Relaxed structures: FeSi

In FeSi, one Fe atom in 16 was replaced by Mn, Co or Ru. All runs used one cell of 32 atoms, in which the atoms and the lattice relaxed.

Mn substituting for Fe in FeSi (P213), 1 in 16, spin-polarized, relaxed in r2SCAN (VASP) (doubtful: the cells may be in different spin or electronic states, so their differences needn't come from the stated change):
{"group": "R3", "cell": {"a": 12.568, "c": 7.71}, "sites": [["Fe", "9b", 0.0007, 0.4995, 0.6101], ["Fe", "9b", 0.0079, 0.6277, 0.1283], ["Fe", "9b", 0.0097, 0.1294, 0.1286], ["Fe", "9b", 0.0381, 0.2097, 0.4624], ["Fe", "9b", 0.1805, 0.4632, 0.466], ["Mn", "3a", 0, 0, 0.6043], ["Si", "3a", 0, 0, 0.9053], ["Si", "9b", 0.0502, 0.3524, 0.6992], ["Si", "9b", 0.0567, 0.8543, 0.7045], ["Si", "9b", 0.141, 0.1188, 0.3596], ["Si", "9b", 0.1452, 0.6961, 0.7018], ["Si", "9b", 0.1653, 0.3347, 0.2363]]}

Mn substituting for Fe in FeSi (P213), 1 in 16, spin-polarized, relaxed in PBEsol (VASP) (doubtful):
{"group": "R3", "cell": {"a": 12.47, "c": 7.644}, "sites": [["Fe", "9b", 0.0082, 0.1294, 0.1289], ["Fe", "9b", 0.0086, 0.6295, 0.1294], ["Fe", "9b", 0.0372, 0.2118, 0.4626], ["Fe", "9b", 0.1661, 0.3334, 0.9461], ["Fe", "9b", 0.1751, 0.4629, 0.4623], ["Mn", "3a", 0, 0, 0.6129], ["Si", "3a", 0, 0, 0.9092], ["Si", "9b", 0.0531, 0.3554, 0.6967], ["Si", "9b", 0.0534, 0.8546, 0.6981], ["Si", "9b", 0.1361, 0.1139, 0.3624], ["Si", "9b", 0.1441, 0.6968, 0.6968], ["Si", "9b", 0.1665, 0.3334, 0.2425]]}

Co substituting for Fe in FeSi (P213), 1 in 16, spin-polarized, relaxed in r2SCAN (VASP) (doubtful: the cells may be in different spin or electronic states, so their differences needn't come from the stated change):
{"group": "R3", "cell": {"a": 12.542, "c": 7.676}, "sites": [["Co", "3a", 0, 0, 0.8598], ["Fe", "9b", 0.0009, 0.4985, 0.8599], ["Fe", "9b", 0.0088, 0.629, 0.379], ["Fe", "9b", 0.0098, 0.1313, 0.3802], ["Fe", "9b", 0.0391, 0.214, 0.7122], ["Fe", "9b", 0.1779, 0.4625, 0.714], ["Si", "3a", 0, 0, 0.1569], ["Si", "9b", 0.0506, 0.3514, 0.9472], ["Si", "9b", 0.0525, 0.8562, 0.9497], ["Si", "9b", 0.1359, 0.1147, 0.616], ["Si", "9b", 0.1458, 0.6971, 0.9506], ["Si", "9b", 0.1675, 0.3356, 0.4857]]}

Co substituting for Fe in FeSi (P213), 1 in 16, spin-polarized, relaxed in PBEsol (VASP) (doubtful):
{"group": "R3", "cell": {"a": 12.459, "c": 7.636}, "sites": [["Co", "3a", 0, 0, 0.6104], ["Fe", "9b", 0.0082, 0.6291, 0.1292], ["Fe", "9b", 0.0082, 0.129, 0.1291], ["Fe", "9b", 0.0372, 0.2121, 0.4617], ["Fe", "9b", 0.1666, 0.3333, 0.9462], ["Fe", "9b", 0.1755, 0.4631, 0.4643], ["Si", "3a", 0, 0, 0.9081], ["Si", "9b", 0.0525, 0.3554, 0.6971], ["Si", "9b", 0.0532, 0.856, 0.6972], ["Si", "9b", 0.1365, 0.1142, 0.3627], ["Si", "9b", 0.1441, 0.6969, 0.6971], ["Si", "9b", 0.1665, 0.3338, 0.2426]]}

Ru substituting for Fe in FeSi (P213), 1 in 16, relaxed in r2SCAN (VASP):
{"group": "R3", "cell": {"a": 12.523, "c": 7.67}, "sites": [["Fe", "9b", 0.0001, 0.5004, 0.6134], ["Fe", "9b", 0.0076, 0.1294, 0.1296], ["Fe", "9b", 0.0081, 0.6294, 0.1288], ["Fe", "9b", 0.0378, 0.2139, 0.4601], ["Fe", "9b", 0.1724, 0.4604, 0.4639], ["Ru", "3a", 0, 0, 0.6147], ["Si", "3a", 0, 0, 0.9169], ["Si", "9b", 0.0524, 0.3563, 0.6976], ["Si", "9b", 0.0571, 0.8538, 0.6974], ["Si", "9b", 0.1383, 0.1161, 0.3604], ["Si", "9b", 0.1443, 0.6968, 0.6959], ["Si", "9b", 0.1671, 0.3343, 0.2423]]}

Ru substituting for Fe in FeSi (P213), 1 in 16, relaxed in PBEsol (VASP):
{"group": "R3", "cell": {"a": 12.52, "c": 7.673}, "sites": [["Fe", "9b", 0.0001, 0.5003, 0.6132], ["Fe", "9b", 0.0079, 0.1297, 0.1298], ["Fe", "9b", 0.0083, 0.6295, 0.129], ["Fe", "9b", 0.0378, 0.2138, 0.4602], ["Fe", "9b", 0.173, 0.4607, 0.4639], ["Ru", "3a", 0, 0, 0.6142], ["Si", "3a", 0, 0, 0.9168], ["Si", "9b", 0.0524, 0.3562, 0.6975], ["Si", "9b", 0.057, 0.8538, 0.6977], ["Si", "9b", 0.1383, 0.116, 0.3601], ["Si", "9b", 0.1443, 0.6966, 0.6959], ["Si", "9b", 0.1672, 0.8327, 0.2424]]}
